PbAs2Ta2O9 (I4/mmm)

PbAs2Ta2O9 was derived from PbBi2Nb2O9 (I4/mmm) by replacing Bi by As, then replacing Nb by Ta.

Method
The geometry is from PBE (VASP, 520 eV cutoff) under symmetry constraints. Single-point runs followed with mBJ (VASP). Values from the machine-learned potential MACE-MPA-0 follow a separate relaxation.

Computing times, on virtual CPUs of a shared server
Method | k-points | One run
PBE (VASP) | 8×8×8 | 2.6 min on 6 CPUs
mBJ (VASP) | 8×8×8 | 4.6 min on 8 CPUs
MACE-MPA-0 | n/a | 1 s on 1 CPU
One run is the wall time to compute the 14-atom cell from scratch, at fixed geometry with those k-points, plus any analysis of its bands, orbitals and charges, which differs between methods.

A machine-learned potential finds that this structure, once disturbed, distorts and gains at least 121 meV per atom. Spin-orbit coupling is left out of the properties listed below, though the crystal holds Pb. In PBE, the valence edge lies off the points of symmetry and was only roughly located, which at times puts the hole mass 10% or more off.

Properties
Property | Method and value
Band gap (eV) | PBE gives 1.82, mBJ gives 2.79
Formation energy (eV/atom) | PBE gives −1.861, MACE-MPA-0 gives −2.046
Volume per atom (Å³) | PBE gives 12.96, MACE-MPA-0 gives 13.48
Harmonic-mean electron mass (m_e) | PBE gives 0.479
Harmonic-mean hole mass (m_e) | PBE gives 1.67

In PBE the gap is indirect; the valence edge is mainly O p; the conduction edge is mainly Ta d.

Stability
At 0 K, MACE-MPA-0 finds it unstable, with imaginary vibration at the zone centre (down to 291i cm⁻¹).

Structure
The crystal is tetragonal (I4/mmm). Its primitive cell in extended XYZ format, in Å:
14
Lattice="0 -4.0867 0 -4.0867 0 0 2.0433 -2.0433 -10.8599" pbc="T T T"
O -2.043 -4.087 -8.965
O -2.043 -4.087 -1.895
O 0 -2.043 -1.895
O 0 -2.043 -8.965
O -2.043 -4.087 -5.43
O -2.043 -2.043 0
O 0 -4.087 -6.909
O -2.043 -2.043 -3.951
O 0 -2.043 -5.43
Ta -2.043 -2.043 -2.054
Ta 0 -4.087 -8.806
Pb 0 0 0
As -2.043 -2.043 -5.824
As 0 -4.087 -5.036